ZrP5 (Cmcm)

This crystal was modelled from HfTe5 (Cmcm) by replacing Hf by Zr, then replacing Te by P.

The DFT code relaxed the cell in PBE+D3(BJ), with the DFT code's soft PAW datasets, plane waves to 420 eV, Gaussian smearing of 0.1 eV.

Computing times, on virtual CPUs of a shared Intel Xeon (Granite Rapids) server
Method | k-points | One run
PBE+D3(BJ) | 10×10×3 | 2 min on 1 CPU
HSE03 | 6×6×2 | 5.3 min on 2 CPUs
One run is the wall time to compute the 12-atom cell from scratch, at fixed geometry with those k-points, plus any analysis of its bands, orbitals and charges, which differs between methods.

An atom moved by 1.1 Å as the cell relaxed, so its bonds may not be those that it was built with. The cell's proportions changed by 38% as it relaxed. The density of states is a broadened average over interpolated bands, and can be 20% or more from the value at the Fermi level itself. PBE+D3(BJ): This metal's shear constants change too much with the k-mesh or smearing to give. The formation energy's elemental references include orthorhombic P.

Orthorhombic, Cmcm (No. 63), with a = 3.648 Å, b = 9.531 Å, c = 11.188 Å
P 8f (0, 0.252, 0.0674), 4c (0, 0.725, 1/4), 8f (0, 0.027, 0.0947)
Zr 4c (0, 0.433, 1/4)

Method | Formation energy (eV/atom) | Volume per atom (Å³) | Density of states within 0.4 eV of E_F (states/eV per atom) | Highest phonon at Γ (cm⁻¹)
PBE+D3(BJ) | −0.496 | 16.21 | 0.36 | 503

It has no band gap in PBE+D3(BJ), and the states at the Fermi level are mainly P p.